Relaxed structures: Al4PAs3

In strained Al4PAs3, one Al atom in 16 (site 1 of 4) was replaced by Si, Ga or Sn. All runs used one cell of 32 atoms, in which the atoms and the lattice normal to the strained plane relaxed.

Al4PAs3 (R3m), under +3% of biaxial strain in the (0001) plane ({111} on the underlying cubic axes), relaxed in PBEsol (VASP):
{"group": "R3m", "cell": {"a": 4.097, "c": 38.385}, "sites": [["Al", "3a", 0, 0, 0.0023], ["Al", "3a", 0, 0, 0.2511], ["Al", "3a", 0, 0, 0.5], ["Al", "3a", 0, 0, 0.7487], ["As", "3a", 0, 0, 0.187], ["As", "3a", 0, 0, 0.4358], ["As", "3a", 0, 0, 0.9382], ["P", "3a", 0, 0, 0.6869]]}

Si substituting for Al (site 1 of 4) in Al4PAs3 (R3m), under +3% of biaxial strain in the (0001) plane ({111} on the underlying cubic axes), 1 in 16, spin-polarized, relaxed in PBEsol (VASP):
{"group": "R3m", "cell": {"a": 8.194, "c": 38.046}, "sites": [["Al", "3a", 0, 0, 0.2511], ["Al", "3a", 0, 0, 0.4998], ["Al", "3a", 0, 0, 0.7486], ["Al", "9b", 0.0021, 0.501, 0.252], ["Al", "9b", 0.0025, 0.5012, 0.7484], ["Al", "9b", 0.1667, 0.3334, 0.8334], ["Al", "9b", 0.1677, 0.3354, 0.3359], ["As", "3a", 0, 0, 0.1868], ["As", "3a", 0, 0, 0.4345], ["As", "3a", 0, 0, 0.9399], ["As", "9b", 0.0004, 0.5002, 0.4356], ["As", "9b", 0.001, 0.5005, 0.9382], ["As", "9b", 0.1671, 0.3343, 0.5206], ["P", "3a", 0, 0, 0.6865], ["P", "9b", 0.0072, 0.5036, 0.6858], ["Si", "3a", 0, 0, 0.003]]}

Ga substituting for Al (site 1 of 4) in Al4PAs3 (R3m), under +3% of biaxial strain in the (0001) plane ({111} on the underlying cubic axes), 1 in 16, relaxed in PBEsol (VASP):
{"group": "R3m", "cell": {"a": 8.194, "c": 38.378}, "sites": [["Al", "3a", 0, 0, 0.2512], ["Al", "3a", 0, 0, 0.4999], ["Al", "3a", 0, 0, 0.7487], ["Al", "9b", 0.0004, 0.5002, 0.7487], ["Al", "9b", 0.0006, 0.5003, 0.2512], ["Al", "9b", 0.1667, 0.3334, 0.8333], ["Al", "9b", 0.1667, 0.3334, 0.3357], ["As", "3a", 0, 0, 0.187], ["As", "3a", 0, 0, 0.4357], ["As", "3a", 0, 0, 0.9379], ["As", "9b", 0.0001, 0.5, 0.4359], ["As", "9b", 0.0001, 0.5, 0.9382], ["As", "9b", 0.1667, 0.3333, 0.5203], ["Ga", "3a", 0, 0, 0.002], ["P", "3a", 0, 0, 0.6869], ["P", "9b", 0.0002, 0.5001, 0.6869]]}

Sn substituting for Al (site 1 of 4) in Al4PAs3 (R3m), under +3% of biaxial strain in the (0001) plane ({111} on the underlying cubic axes), 1 in 16, spin-polarized, relaxed in PBEsol (VASP):
{"group": "R3m", "cell": {"a": 8.194, "c": 38.452}, "sites": [["Al", "3a", 0, 0, 0.2507], ["Al", "3a", 0, 0, 0.5008], ["Al", "3a", 0, 0, 0.7483], ["Al", "9b", 0.0025, 0.5013, 0.2507], ["Al", "9b", 0.1668, 0.3337, 0.8329], ["Al", "9b", 0.1674, 0.3349, 0.3351], ["Al", "9b", 0.1683, 0.3366, 0.0828], ["As", "3a", 0, 0, 0.1867], ["As", "3a", 0, 0, 0.4372], ["As", "3a", 0, 0, 0.9361], ["As", "9b", 0.0001, 0.5, 0.4354], ["As", "9b", 0.0005, 0.5002, 0.9378], ["As", "9b", 0.1672, 0.3344, 0.5202], ["P", "3a", 0, 0, 0.6865], ["P", "9b", 0.1786, 0.3572, 0.0212], ["Sn", "3a", 0, 0, 0.005]]}
